Relaxed structures from a DFT study of K on Mo's site in MoS2 (P63/mmc)

They can include metastable forms and reference structures, such as a clean host or a free molecule. Learned potentials proposed many of the starting structures, and made any amorphous part.

A periodic cell (KMo17S36, charge -3), relaxed in r2SCAN+rVV10:
54
Lattice="9.5196 0 0 4.7598 8.2442 0 0 0 12.4361" pbc="T T T"
S 7.699 0.783 1.448
S 1.806 0.786 1.458
S 4.752 0.911 1.536
S 9.517 3.921 1.466
S 7.962 6.428 1.524
S 11.091 6.413 1.531
S 3.168 3.663 1.576
S 6.376 3.653 1.577
S 4.761 6.449 1.578
Mo 3.222 1.79 3.103
Mo 6.282 1.784 3.105
K 9.502 1.817 3.104
Mo 4.772 4.59 3.105
Mo 7.957 4.681 3.106
Mo 11.091 4.651 3.106
Mo 6.446 7.297 3.103
Mo 9.517 7.326 3.104
Mo 12.612 7.295 3.104
S 3.168 3.663 4.633
S 6.374 3.651 4.632
S 4.763 6.449 4.631
S 1.807 0.785 4.747
S 4.752 0.909 4.674
S 9.517 3.918 4.746
S 7.96 6.43 4.684
S 11.093 6.412 4.678
S 7.701 0.781 4.76
S 3.174 1.834 7.766
S 6.347 1.833 7.766
S 9.52 1.832 7.766
S 4.76 4.582 7.763
S 7.933 4.582 7.766
S 11.107 4.581 7.764
S 6.347 7.328 7.767
S 9.52 7.33 7.765
S 12.692 7.328 7.766
Mo 1.592 0.918 9.325
Mo 4.761 0.923 9.324
Mo 7.934 0.918 9.325
Mo 3.176 3.667 9.325
Mo 6.348 3.668 9.325
Mo 9.523 3.67 9.324
Mo 4.763 6.415 9.325
Mo 7.934 6.414 9.325
Mo 11.112 6.411 9.325
S 3.174 1.832 10.885
S 6.346 1.831 10.884
S 9.52 1.833 10.883
S 4.761 4.58 10.886
S 7.932 4.581 10.882
S 11.109 4.58 10.884
S 6.348 7.328 10.884
S 9.521 7.328 10.885
S 12.693 7.328 10.883

A periodic cell (KMo17S36, charge -1), relaxed in r2SCAN+rVV10:
54
Lattice="9.5196 0 0 4.7598 8.2442 0 0 0 12.4361" pbc="T T T"
S 1.966 0.65 1.382
S 7.635 0.742 1.397
S 9.486 4.138 1.384
S 7.978 6.441 1.55
S 4.768 0.887 1.558
S 3.055 3.595 1.623
S 6.334 3.652 1.578
S 4.743 6.395 1.576
S 11.087 6.44 1.561
K 9.601 1.887 2.703
Mo 6.3 1.78 3.112
Mo 4.717 4.548 3.121
Mo 7.908 4.682 3.086
Mo 6.415 7.251 3.082
Mo 9.534 7.338 3.149
Mo 12.636 7.308 3.109
Mo 3.243 1.706 3.165
Mo 11.035 4.704 3.162
S 7.879 0.884 4.633
S 6.354 3.657 4.638
S 4.758 6.412 4.639
S 1.747 0.809 4.684
S 4.812 0.903 4.732
S 3.102 3.624 4.666
S 9.511 3.869 4.694
S 7.933 6.414 4.716
S 11.125 6.463 4.726
S 3.17 1.826 7.762
S 6.349 1.828 7.763
S 9.52 1.831 7.768
S 4.757 4.578 7.755
S 7.932 4.577 7.764
S 11.101 4.579 7.761
S 6.344 7.33 7.765
S 9.519 7.328 7.763
S 12.691 7.332 7.761
Mo 1.589 0.917 9.325
Mo 4.763 0.918 9.316
Mo 7.936 0.918 9.324
Mo 3.176 3.665 9.31
Mo 6.345 3.665 9.313
Mo 9.521 3.668 9.323
Mo 4.76 6.411 9.312
Mo 7.933 6.413 9.316
Mo 11.109 6.414 9.315
S 3.178 1.834 10.87
S 6.343 1.832 10.873
S 9.52 1.833 10.885
S 4.756 4.576 10.871
S 7.923 4.58 10.868
S 11.113 4.581 10.868
S 6.342 7.318 10.87
S 9.52 7.325 10.873
S 12.693 7.322 10.871

A periodic cell (KMo17S36, charge -1, atomic moments summing to 1.7 μB), relaxed in r2SCAN+rVV10:
54
Lattice="9.5196 0 0 4.7598 8.2442 0 0 0 12.4361" pbc="T T T"
S 1.932 0.703 1.394
S 7.58 0.709 1.381
S 9.51 4.072 1.401
S 4.757 0.892 1.574
S 6.371 3.643 1.594
S 3.155 3.652 1.591
S 4.754 6.443 1.594
S 7.967 6.432 1.557
S 11.081 6.423 1.569
K 9.514 1.827 2.746
Mo 3.219 1.772 3.128
Mo 6.289 1.768 3.128
Mo 4.762 4.579 3.124
Mo 7.958 4.671 3.116
Mo 11.079 4.652 3.127
Mo 6.438 7.301 3.113
Mo 9.517 7.325 3.145
Mo 12.607 7.305 3.123
S 1.713 0.83 4.682
S 7.812 0.843 4.683
S 4.758 0.91 4.709
S 3.159 3.656 4.657
S 6.373 3.651 4.653
S 9.511 3.819 4.683
S 4.762 6.442 4.651
S 7.941 6.417 4.718
S 11.101 6.413 4.712
S 3.171 1.829 7.758
S 6.349 1.828 7.757
S 9.521 1.831 7.763
S 4.76 4.58 7.751
S 7.936 4.578 7.757
S 11.104 4.578 7.757
S 6.347 7.332 7.759
S 9.52 7.328 7.757
S 12.692 7.331 7.756
Mo 1.591 0.918 9.32
Mo 4.763 0.919 9.311
Mo 7.936 0.918 9.318
Mo 3.178 3.667 9.308
Mo 6.348 3.667 9.307
Mo 9.523 3.668 9.318
Mo 4.763 6.413 9.307
Mo 7.935 6.414 9.311
Mo 11.11 6.414 9.311
S 3.179 1.835 10.867
S 6.343 1.835 10.866
S 9.519 1.832 10.879
S 4.761 4.58 10.866
S 7.926 4.581 10.864
S 11.113 4.582 10.865
S 6.344 7.32 10.866
S 9.52 7.327 10.868
S 12.694 7.322 10.865

A periodic cell (KMo17S36, charge +1), relaxed in r2SCAN+rVV10:
54
Lattice="9.5196 0 0 4.7598 8.2442 0 0 0 12.4361" pbc="T T T"
S 2.051 0.616 1.389
S 7.468 0.626 1.372
S 9.509 4.244 1.397
S 4.766 0.889 1.629
S 6.373 3.628 1.65
S 4.747 6.409 1.627
S 7.988 6.434 1.623
S 11.069 6.423 1.629
S 3.119 3.625 1.654
K 9.522 1.857 2.386
Mo 6.416 7.296 3.141
Mo 3.222 1.758 3.215
Mo 6.292 1.764 3.209
Mo 4.749 4.558 3.183
Mo 7.952 4.671 3.172
Mo 11.073 4.666 3.212
Mo 9.522 7.337 3.218
Mo 12.622 7.302 3.162
S 1.619 0.885 4.644
S 7.942 0.919 4.631
S 3.145 3.648 4.731
S 6.376 3.654 4.715
S 9.51 3.743 4.669
S 4.761 6.425 4.701
S 4.769 0.916 4.795
S 7.913 6.426 4.779
S 11.128 6.443 4.782
S 3.169 1.824 7.735
S 6.35 1.822 7.733
S 9.52 1.831 7.747
S 4.759 4.578 7.724
S 7.943 4.576 7.73
S 11.096 4.576 7.731
S 6.348 7.335 7.733
S 9.517 7.327 7.737
S 12.691 7.334 7.732
Mo 1.59 0.919 9.295
Mo 4.765 0.919 9.284
Mo 7.939 0.917 9.294
Mo 3.178 3.668 9.273
Mo 6.35 3.667 9.27
Mo 9.524 3.668 9.293
Mo 4.763 6.415 9.274
Mo 7.936 6.414 9.28
Mo 11.11 6.414 9.28
S 3.179 1.838 10.836
S 6.342 1.839 10.834
S 4.761 4.579 10.83
S 7.921 4.581 10.832
S 11.116 4.582 10.833
S 6.343 7.317 10.834
S 9.519 7.324 10.839
S 12.695 7.318 10.832
S 9.519 1.831 10.857

A periodic cell (KMo17S36, charge -2, atomic moments summing to 0.9 μB), relaxed in r2SCAN+rVV10:
54
Lattice="9.5196 0 0 4.7598 8.2442 0 0 0 12.4361" pbc="T T T"
S 1.834 0.757 1.438
S 7.712 0.787 1.448
S 9.509 3.973 1.439
S 4.765 0.897 1.522
S 7.956 6.429 1.517
S 11.095 6.431 1.525
S 3.129 3.637 1.578
S 6.368 3.646 1.572
S 4.756 6.423 1.568
Mo 3.231 1.742 3.101
Mo 6.287 1.77 3.099
K 9.537 1.851 3.062
Mo 4.752 4.569 3.099
Mo 7.937 4.688 3.099
Mo 11.062 4.676 3.101
Mo 6.428 7.274 3.094
Mo 9.52 7.33 3.102
Mo 12.623 7.297 3.098
S 3.131 3.638 4.622
S 6.367 3.646 4.625
S 4.758 6.425 4.627
S 1.815 0.77 4.739
S 7.735 0.798 4.729
S 4.767 0.897 4.681
S 9.509 3.947 4.748
S 7.951 6.429 4.684
S 11.098 6.429 4.677
S 3.174 1.832 7.755
S 6.346 1.831 7.755
S 9.52 1.831 7.753
S 4.759 4.579 7.751
S 7.93 4.579 7.755
S 11.107 4.58 7.753
S 6.345 7.327 7.757
S 9.52 7.329 7.754
S 12.692 7.328 7.753
Mo 1.591 0.917 9.312
Mo 4.763 0.919 9.311
Mo 7.936 0.918 9.312
Mo 3.177 3.666 9.31
Mo 6.347 3.666 9.311
Mo 9.523 3.668 9.31
Mo 4.762 6.412 9.31
Mo 7.934 6.413 9.31
Mo 11.111 6.413 9.31
S 3.174 1.831 10.868
S 6.346 1.83 10.868
S 9.52 1.833 10.87
S 4.759 4.578 10.87
S 7.93 4.579 10.864
S 11.109 4.58 10.866
S 6.345 7.325 10.867
S 9.521 7.326 10.868
S 12.693 7.326 10.867

A periodic cell (KMo17S36, charge -2, atomic moments summing to 2.5 μB), relaxed in r2SCAN+rVV10:
54
Lattice="9.5196 0 0 4.7598 8.2442 0 0 0 12.4361" pbc="T T T"
S 1.813 0.785 1.436
S 7.716 0.793 1.429
S 9.518 3.933 1.437
S 4.765 0.9 1.531
S 7.951 6.427 1.533
S 11.094 6.431 1.531
S 3.151 3.653 1.576
S 6.372 3.653 1.577
S 4.761 6.444 1.581
Mo 3.229 1.768 3.105
Mo 6.287 1.771 3.104
K 9.52 1.833 3.104
Mo 4.758 4.579 3.105
Mo 7.958 4.663 3.104
Mo 11.078 4.661 3.104
Mo 6.431 7.309 3.105
Mo 9.522 7.331 3.105
Mo 12.609 7.308 3.106
S 3.151 3.653 4.633
S 6.372 3.652 4.63
S 4.761 6.443 4.631
S 4.767 0.899 4.678
S 7.952 6.424 4.676
S 11.094 6.428 4.678
S 1.814 0.784 4.774
S 7.717 0.791 4.78
S 9.518 3.931 4.772
S 3.175 1.833 7.769
S 6.346 1.832 7.769
S 9.52 1.832 7.766
S 4.76 4.581 7.764
S 7.93 4.58 7.769
S 11.108 4.581 7.768
S 6.344 7.328 7.77
S 9.518 7.329 7.768
S 12.694 7.329 7.767
Mo 1.591 0.919 9.325
Mo 4.763 0.92 9.325
Mo 7.936 0.919 9.324
Mo 3.179 3.668 9.324
Mo 6.347 3.667 9.324
Mo 9.523 3.668 9.324
Mo 4.762 6.413 9.325
Mo 7.934 6.414 9.324
Mo 11.11 6.415 9.323
S 3.174 1.833 10.882
S 6.347 1.832 10.882
S 9.52 1.833 10.883
S 4.761 4.58 10.885
S 7.931 4.579 10.878
S 11.108 4.581 10.879
S 6.345 7.327 10.88
S 9.519 7.327 10.88
S 12.693 7.328 10.88

A periodic cell (KMo17S36, atomic moments summing to 0.8 μB), relaxed in r2SCAN+rVV10:
54
Lattice="9.5196 0 0 4.7598 8.2442 0 0 0 12.4361" pbc="T T T"
S 2.021 0.629 1.377
S 7.531 0.674 1.37
S 9.493 4.202 1.379
S 4.763 0.888 1.599
S 3.097 3.617 1.631
S 6.356 3.642 1.608
S 4.747 6.406 1.603
S 7.98 6.445 1.582
S 11.08 6.43 1.598
K 9.556 1.866 2.498
Mo 7.936 4.676 3.12
Mo 6.418 7.279 3.11
Mo 12.625 7.306 3.139
Mo 3.226 1.739 3.188
Mo 6.299 1.77 3.155
Mo 4.735 4.553 3.151
Mo 11.058 4.673 3.183
Mo 9.525 7.333 3.183
S 7.92 0.905 4.624
S 1.668 0.855 4.653
S 3.13 3.641 4.701
S 6.371 3.655 4.674
S 9.508 3.79 4.668
S 4.763 6.421 4.669
S 7.924 6.416 4.748
S 4.789 0.909 4.757
S 11.123 6.444 4.752
S 4.758 4.578 7.744
S 3.169 1.825 7.753
S 6.35 1.826 7.752
S 9.52 1.831 7.764
S 7.938 4.577 7.752
S 11.099 4.577 7.751
S 6.346 7.334 7.754
S 9.519 7.328 7.753
S 12.691 7.333 7.752
Mo 1.589 0.918 9.317
Mo 4.764 0.918 9.305
Mo 7.937 0.918 9.315
Mo 3.177 3.666 9.298
Mo 6.347 3.666 9.298
Mo 9.522 3.668 9.315
Mo 4.762 6.412 9.299
Mo 7.935 6.414 9.303
Mo 11.11 6.414 9.303
S 3.18 1.837 10.858
S 6.341 1.836 10.858
S 9.519 1.832 10.879
S 4.759 4.578 10.857
S 7.921 4.581 10.855
S 11.115 4.582 10.856
S 6.342 7.317 10.857
S 9.52 7.325 10.861
S 12.695 7.319 10.857

A periodic cell (KMo17S36, atomic moments summing to 0.8 μB), relaxed in r2SCAN+rVV10:
54
Lattice="9.5196 0 0 4.7598 8.2442 0 0 0 12.4361" pbc="T T T"
S 1.879 0.737 1.439
S 7.71 0.784 1.447
S 9.517 4.022 1.439
S 7.973 6.434 1.524
S 11.105 6.442 1.546
S 4.782 0.903 1.55
S 3.122 3.633 1.595
S 6.375 3.66 1.584
S 4.77 6.425 1.578
K 9.566 1.867 3.019
Mo 3.24 1.737 3.132
Mo 6.309 1.773 3.12
Mo 4.753 4.568 3.116
Mo 7.942 4.699 3.113
Mo 11.062 4.687 3.124
Mo 6.446 7.275 3.1
Mo 9.536 7.339 3.122
Mo 12.629 7.318 3.108
S 6.377 3.663 4.646
S 4.773 6.431 4.64
S 7.767 0.819 4.739
S 4.793 0.903 4.697
S 3.132 3.643 4.65
S 7.957 6.436 4.712
S 11.116 6.449 4.693
S 1.831 0.776 4.753
S 9.519 3.96 4.758
S 3.187 1.837 7.773
S 6.358 1.838 7.773
S 9.533 1.839 7.771
S 4.771 4.586 7.769
S 7.943 4.587 7.773
S 11.118 4.588 7.771
S 6.358 7.335 7.776
S 9.531 7.336 7.773
S 12.706 7.336 7.772
Mo 1.603 0.926 9.329
Mo 4.776 0.927 9.326
Mo 7.95 0.927 9.327
Mo 3.19 3.675 9.324
Mo 6.36 3.674 9.324
Mo 9.535 3.676 9.325
Mo 4.774 6.421 9.325
Mo 7.947 6.422 9.326
Mo 11.122 6.423 9.325
S 3.187 1.84 10.879
S 6.358 1.84 10.879
S 9.532 1.841 10.885
S 4.771 4.586 10.88
S 7.941 4.588 10.876
S 11.121 4.589 10.877
S 6.357 7.332 10.878
S 9.532 7.334 10.879
S 12.704 7.333 10.878

A periodic cell (KMo37S76, atomic moments summing to 0.9 μB), relaxed in r2SCAN+rVV10:
114
Lattice="-11.1062 -8.2442 0 1.5866 -13.7404 0 -3.1732 -5.4962 12.4361" pbc="T T T"
S -9.544 -17.729 1.374
S -0.45 -13.09 1.381
S -9.036 -7.624 1.381
S -6.448 -18.378 1.623
S -1.718 -15.68 1.588
S -4.82 -15.629 1.61
S -7.918 -15.418 1.604
S -3.314 -12.891 1.595
S -9.53 -12.761 1.608
S -6.346 -12.834 1.623
S -7.804 -10.186 1.602
S -4.7 -10.108 1.603
S -1.531 -10.101 1.59
S -11.108 -10.039 1.581
S -6.199 -7.388 1.602
S -3.136 -7.336 1.614
S -0.045 -7.144 1.597
S -4.806 -4.619 1.616
S -1.622 -4.537 1.61
K -9.489 -20.117 2.514
Mo -6.221 -20.282 3.143
Mo -7.979 -17.231 3.142
Mo -0.137 -14.717 3.095
Mo -1.695 -12.019 3.109
Mo -9.39 -9.234 3.093
Mo 0.007 -8.988 3.094
Mo -4.814 -17.45 3.168
Mo -3.254 -14.716 3.167
Mo -9.534 -14.559 3.174
Mo -6.343 -14.64 3.192
Mo -11.128 -11.862 3.156
Mo -7.912 -11.933 3.191
Mo -4.78 -11.92 3.185
Mo -6.256 -9.206 3.172
Mo -3.128 -9.184 3.155
Mo -4.712 -6.436 3.183
Mo -1.604 -6.347 3.182
Mo -3.233 -3.697 3.178
S -7.798 -21.145 4.614
S -9.528 -18.134 4.633
S -0.111 -12.888 4.594
S -1.499 -10.12 4.64
S -11.114 -9.991 4.641
S -6.447 -18.378 4.666
S -3.222 -18.349 4.739
S -4.8 -15.637 4.746
S -1.651 -15.614 4.717
S -11.124 -15.49 4.724
S -7.945 -15.48 4.742
S -3.228 -12.872 4.725
S -9.555 -12.758 4.743
S -7.876 -10.107 4.722
S -4.687 -10.094 4.742
S -6.257 -7.377 4.735
S -3.135 -7.358 4.736
S -1.605 -4.528 4.735
S -6.342 -12.828 4.76
S -11.11 -22.9 7.782
S -9.518 -20.15 7.774
S -6.343 -20.153 7.779
S -11.105 -17.4 7.78
S -7.933 -17.4 7.779
S -4.757 -17.408 7.788
S -1.586 -17.403 7.803
S -9.519 -14.652 7.788
S -6.347 -14.653 7.786
S -3.169 -14.656 7.788
S -12.691 -14.648 7.791
S -11.109 -11.907 7.789
S -7.932 -11.906 7.787
S -4.759 -11.907 7.786
S -1.586 -11.908 7.779
S -9.516 -9.158 7.778
S -6.344 -9.159 7.786
S -3.169 -9.16 7.783
S -4.758 -6.406 7.79
Mo -9.516 -23.811 9.334
Mo -11.104 -21.065 9.334
Mo -7.932 -21.067 9.333
Mo -12.69 -18.321 9.337
Mo -9.519 -18.319 9.333
Mo -6.349 -18.32 9.336
Mo -11.104 -15.573 9.341
Mo -7.933 -15.571 9.341
Mo -4.762 -15.571 9.337
Mo -9.518 -12.821 9.342
Mo -6.345 -12.823 9.342
Mo -3.172 -12.822 9.34
Mo -7.932 -10.074 9.34
Mo -4.757 -10.075 9.34
Mo -6.346 -7.328 9.34
Mo -3.171 -7.33 9.338
Mo -3.174 -18.32 9.354
Mo -1.585 -15.568 9.352
Mo -12.69 -12.822 9.355
S -11.094 -22.892 10.891
S -7.932 -22.896 10.893
S -12.689 -20.151 10.893
S -6.348 -20.151 10.893
S -9.517 -20.15 10.889
S -11.103 -17.407 10.892
S -7.935 -17.404 10.892
S -4.771 -17.399 10.895
S -1.586 -17.4 10.918
S -12.692 -14.665 10.896
S -9.518 -14.655 10.898
S -6.346 -14.655 10.897
S -3.182 -14.65 10.895
S -11.096 -11.896 10.896
S -7.93 -11.904 10.897
S -4.758 -11.905 10.896
S -6.346 -9.16 10.896
S -3.17 -9.161 10.895
S -4.758 -6.422 10.896

A periodic cell (KMo37S76, charge -3), relaxed in r2SCAN+rVV10:
114
Lattice="-11.1062 -8.2442 0 1.5866 -13.7404 0 -3.1732 -5.4962 12.4361" pbc="T T T"
S -9.52 -17.984 1.494
S -4.815 -15.618 1.543
S -1.69 -15.647 1.543
S -7.93 -15.451 1.543
S -0.285 -12.992 1.493
S -3.272 -12.879 1.543
S -6.344 -12.821 1.536
S -9.532 -12.747 1.544
S -7.828 -10.132 1.543
S -4.686 -10.097 1.544
S -9.225 -7.489 1.494
S -6.223 -7.378 1.543
S -3.115 -7.338 1.549
S -0.012 -7.195 1.544
S -4.796 -4.618 1.549
S -1.601 -4.523 1.549
S -6.409 -18.359 1.589
S -1.516 -10.107 1.589
S -11.108 -9.995 1.589
K -9.516 -20.151 3.107
Mo -6.208 -20.242 3.108
Mo -4.801 -17.441 3.108
Mo -7.947 -17.247 3.108
Mo -3.257 -14.712 3.108
Mo -0.146 -14.725 3.108
Mo -9.525 -14.55 3.108
Mo -6.348 -14.619 3.109
Mo -1.71 -11.995 3.108
Mo -7.899 -11.918 3.108
Mo -4.784 -11.925 3.108
Mo -11.118 -11.846 3.108
Mo -9.374 -9.22 3.108
Mo -6.25 -9.202 3.108
Mo -3.113 -9.175 3.108
Mo 0.016 -8.996 3.108
Mo -4.696 -6.446 3.108
Mo -1.582 -6.338 3.108
Mo -3.233 -3.695 3.108
S -6.409 -18.359 4.627
S -1.516 -10.107 4.628
S -11.108 -9.995 4.627
S -7.638 -21.229 4.722
S -3.209 -18.359 4.667
S -9.52 -17.985 4.722
S -4.814 -15.618 4.674
S -1.69 -15.647 4.673
S -7.931 -15.452 4.674
S -11.118 -15.44 4.673
S -0.285 -12.992 4.723
S -3.272 -12.88 4.673
S -6.344 -12.821 4.681
S -9.532 -12.747 4.673
S -7.828 -10.132 4.674
S -4.686 -10.097 4.673
S -6.223 -7.378 4.673
S -3.115 -7.338 4.668
S -1.601 -4.522 4.668
S -11.11 -22.907 7.768
S -9.52 -20.153 7.753
S -6.341 -20.15 7.764
S -11.11 -17.4 7.763
S -7.928 -17.401 7.763
S -4.756 -17.407 7.773
S -1.587 -17.406 7.783
S -12.693 -14.651 7.775
S -9.52 -14.655 7.769
S -6.343 -14.657 7.771
S -3.17 -14.659 7.773
S -11.11 -11.909 7.773
S -7.933 -11.91 7.771
S -4.759 -11.908 7.77
S -1.59 -11.907 7.764
S -9.52 -9.165 7.763
S -6.346 -9.159 7.767
S -3.172 -9.157 7.768
S -4.757 -6.408 7.775
Mo -9.519 -23.816 9.326
Mo -11.107 -21.069 9.316
Mo -7.931 -21.069 9.315
Mo -12.693 -18.32 9.324
Mo -9.519 -18.319 9.314
Mo -6.346 -18.32 9.327
Mo -3.174 -18.321 9.339
Mo -11.106 -15.572 9.326
Mo -7.932 -15.572 9.325
Mo -4.758 -15.573 9.329
Mo -1.586 -15.571 9.337
Mo -12.691 -12.824 9.339
Mo -9.52 -12.823 9.328
Mo -6.345 -12.824 9.327
Mo -3.172 -12.824 9.326
Mo -7.933 -10.076 9.324
Mo -4.759 -10.075 9.325
Mo -6.346 -7.327 9.326
Mo -3.172 -7.327 9.329
S -11.102 -22.894 10.885
S -7.933 -22.898 10.88
S -12.689 -20.153 10.88
S -9.518 -20.152 10.869
S -6.349 -20.154 10.88
S -11.103 -17.407 10.877
S -7.936 -17.406 10.878
S -4.765 -17.403 10.89
S -1.586 -17.403 10.9
S -12.69 -14.66 10.89
S -9.518 -14.657 10.884
S -6.345 -14.656 10.885
S -3.175 -14.652 10.889
S -11.101 -11.905 10.889
S -7.931 -11.907 10.883
S -4.759 -11.906 10.882
S -6.347 -9.161 10.881
S -3.172 -9.16 10.884
S -4.761 -6.417 10.89

A periodic cell (KMo37S76, charge -1), relaxed in r2SCAN+rVV10:
114
Lattice="-11.1062 -8.2442 0 1.5866 -13.7404 0 -3.1732 -5.4962 12.4361" pbc="T T T"
S -9.539 -17.796 1.394
S -0.339 -13.023 1.415
S -9.078 -7.598 1.395
S -6.471 -18.392 1.624
S -1.694 -15.654 1.562
S -4.815 -15.628 1.576
S -7.921 -15.418 1.576
S -3.281 -12.881 1.564
S -9.53 -12.754 1.578
S -6.338 -12.827 1.581
S -7.808 -10.173 1.572
S -4.697 -10.106 1.569
S -1.548 -10.081 1.564
S -11.103 -10.037 1.564
S -6.196 -7.39 1.571
S -3.13 -7.326 1.582
S -0.034 -7.157 1.57
S -4.812 -4.61 1.581
S -1.618 -4.531 1.576
K -9.435 -20.099 2.713
Mo -6.204 -20.305 3.133
Mo -4.819 -17.447 3.139
Mo -7.998 -17.207 3.136
Mo -3.244 -14.708 3.132
Mo -0.113 -14.701 3.084
Mo -9.529 -14.549 3.144
Mo -1.673 -11.983 3.084
Mo -11.13 -11.856 3.128
Mo -4.773 -11.922 3.145
Mo -9.397 -9.248 3.078
Mo -6.249 -9.208 3.141
Mo -3.128 -9.176 3.126
Mo -0.018 -8.997 3.077
Mo -4.706 -6.431 3.147
Mo -1.597 -6.338 3.146
Mo -3.232 -3.689 3.14
Mo -6.334 -14.627 3.153
Mo -7.903 -11.927 3.154
S -6.452 -18.383 4.64
S -0.122 -12.897 4.6
S -1.515 -10.102 4.626
S -11.105 -9.998 4.629
S -7.713 -21.182 4.658
S -3.222 -18.341 4.702
S -9.516 -18.067 4.661
S -4.796 -15.629 4.708
S -1.649 -15.612 4.683
S -11.123 -15.478 4.691
S -7.935 -15.444 4.715
S -3.219 -12.866 4.686
S -6.331 -12.821 4.723
S -9.548 -12.748 4.709
S -7.862 -10.114 4.695
S -4.684 -10.1 4.708
S -6.223 -7.386 4.712
S -3.127 -7.342 4.7
S -1.608 -4.522 4.702
S -11.11 -22.902 7.77
S -9.517 -20.151 7.76
S -6.341 -20.152 7.768
S -11.107 -17.4 7.769
S -7.93 -17.399 7.767
S -4.756 -17.407 7.778
S -1.586 -17.403 7.79
S -9.519 -14.653 7.775
S -6.345 -14.654 7.776
S -3.169 -14.657 7.777
S -12.692 -14.649 7.779
S -11.109 -11.908 7.777
S -7.932 -11.907 7.776
S -4.758 -11.907 7.776
S -1.587 -11.907 7.768
S -9.516 -9.16 7.768
S -6.344 -9.159 7.775
S -3.17 -9.159 7.773
S -4.757 -6.407 7.78
Mo -9.517 -23.812 9.324
Mo -11.103 -21.066 9.321
Mo -7.931 -21.067 9.321
Mo -12.69 -18.32 9.327
Mo -9.518 -18.318 9.32
Mo -6.347 -18.32 9.327
Mo -3.174 -18.32 9.343
Mo -11.104 -15.572 9.33
Mo -7.932 -15.57 9.329
Mo -4.76 -15.571 9.329
Mo -1.584 -15.568 9.34
Mo -12.69 -12.822 9.343
Mo -9.518 -12.821 9.331
Mo -6.344 -12.822 9.331
Mo -3.171 -12.822 9.329
Mo -7.932 -10.073 9.329
Mo -4.757 -10.074 9.33
Mo -6.345 -7.327 9.33
Mo -3.171 -7.328 9.33
S -11.096 -22.892 10.882
S -7.933 -22.896 10.883
S -12.688 -20.152 10.883
S -6.348 -20.152 10.883
S -9.516 -20.15 10.876
S -11.103 -17.407 10.881
S -7.935 -17.404 10.881
S -4.768 -17.4 10.888
S -1.585 -17.401 10.905
S -12.691 -14.664 10.888
S -9.518 -14.655 10.886
S -6.346 -14.655 10.887
S -3.179 -14.651 10.886
S -11.097 -11.898 10.886
S -7.93 -11.905 10.886
S -4.757 -11.905 10.886
S -6.346 -9.16 10.886
S -3.17 -9.161 10.886
S -4.759 -6.419 10.889

A periodic cell (KMo37S76, charge -2, atomic moments summing to 0.9 μB), relaxed in r2SCAN+rVV10:
114
Lattice="-11.1062 -8.2442 0 1.5866 -13.7404 0 -3.1732 -5.4962 12.4361" pbc="T T T"
S -9.528 -17.942 1.465
S -4.816 -15.632 1.548
S -7.931 -15.45 1.548
S -0.287 -13.002 1.489
S -3.279 -12.893 1.546
S -9.536 -12.759 1.548
S -6.348 -12.828 1.544
S -4.692 -10.107 1.548
S -9.23 -7.502 1.486
S -6.229 -7.39 1.546
S -0.022 -7.195 1.548
S -6.428 -18.374 1.596
S -1.687 -15.656 1.551
S -7.842 -10.14 1.552
S -1.51 -10.124 1.594
S -11.114 -10.027 1.583
S -3.127 -7.352 1.554
S -4.805 -4.627 1.553
S -1.612 -4.539 1.553
Mo -6.222 -20.274 3.111
K -9.518 -20.118 3.084
Mo -4.809 -17.454 3.113
Mo -7.962 -17.241 3.111
Mo -3.258 -14.722 3.113
Mo -0.128 -14.736 3.109
Mo -9.531 -14.558 3.114
Mo -6.346 -14.63 3.115
Mo -1.705 -12.029 3.111
Mo -11.126 -11.866 3.113
Mo -7.909 -11.927 3.115
Mo -4.785 -11.931 3.114
Mo -9.404 -9.232 3.11
Mo -6.258 -9.209 3.113
Mo -3.119 -9.189 3.113
Mo 0.016 -8.99 3.111
Mo -4.707 -6.453 3.114
Mo -1.597 -6.353 3.114
Mo -3.239 -3.707 3.113
S -6.429 -18.375 4.628
S -1.509 -10.125 4.628
S -11.114 -10.024 4.638
S -7.659 -21.232 4.723
S -3.218 -18.367 4.674
S -9.528 -17.961 4.746
S -1.683 -15.653 4.673
S -4.814 -15.633 4.679
S -7.932 -15.454 4.68
S -11.128 -15.444 4.679
S -0.271 -12.992 4.719
S -3.275 -12.893 4.679
S -9.537 -12.758 4.68
S -6.347 -12.827 4.686
S -7.846 -10.136 4.674
S -4.692 -10.106 4.679
S -6.232 -7.388 4.68
S -3.127 -7.353 4.673
S -1.612 -4.538 4.673
S -11.109 -22.907 7.771
S -9.519 -20.152 7.756
S -6.34 -20.15 7.767
S -11.11 -17.398 7.767
S -7.927 -17.4 7.766
S -4.755 -17.406 7.775
S -1.585 -17.405 7.786
S -9.52 -14.653 7.773
S -6.343 -14.655 7.773
S -3.169 -14.658 7.775
S -12.693 -14.65 7.778
S -11.109 -11.909 7.777
S -7.933 -11.909 7.773
S -4.759 -11.907 7.772
S -1.59 -11.907 7.767
S -9.519 -9.165 7.766
S -6.345 -9.159 7.77
S -3.171 -9.157 7.771
S -4.756 -6.408 7.777
Mo -9.518 -23.815 9.328
Mo -11.105 -21.068 9.318
Mo -7.931 -21.068 9.317
Mo -12.692 -18.319 9.326
Mo -9.518 -18.318 9.316
Mo -6.345 -18.32 9.328
Mo -3.173 -18.32 9.34
Mo -11.106 -15.571 9.329
Mo -7.931 -15.571 9.327
Mo -4.758 -15.572 9.329
Mo -1.585 -15.57 9.339
Mo -12.691 -12.823 9.342
Mo -9.519 -12.823 9.331
Mo -6.345 -12.823 9.329
Mo -3.172 -12.823 9.328
Mo -7.932 -10.075 9.326
Mo -4.758 -10.074 9.327
Mo -6.345 -7.327 9.328
Mo -3.172 -7.327 9.331
S -11.1 -22.893 10.885
S -7.932 -22.896 10.881
S -12.689 -20.152 10.881
S -9.517 -20.15 10.871
S -6.349 -20.154 10.881
S -11.102 -17.407 10.879
S -7.936 -17.405 10.879
S -4.765 -17.403 10.89
S -1.586 -17.402 10.902
S -12.691 -14.661 10.891
S -9.518 -14.657 10.886
S -6.345 -14.656 10.886
S -3.176 -14.652 10.888
S -11.1 -11.904 10.891
S -7.93 -11.906 10.885
S -4.758 -11.905 10.884
S -6.346 -9.16 10.883
S -3.172 -9.16 10.886
S -4.76 -6.417 10.89
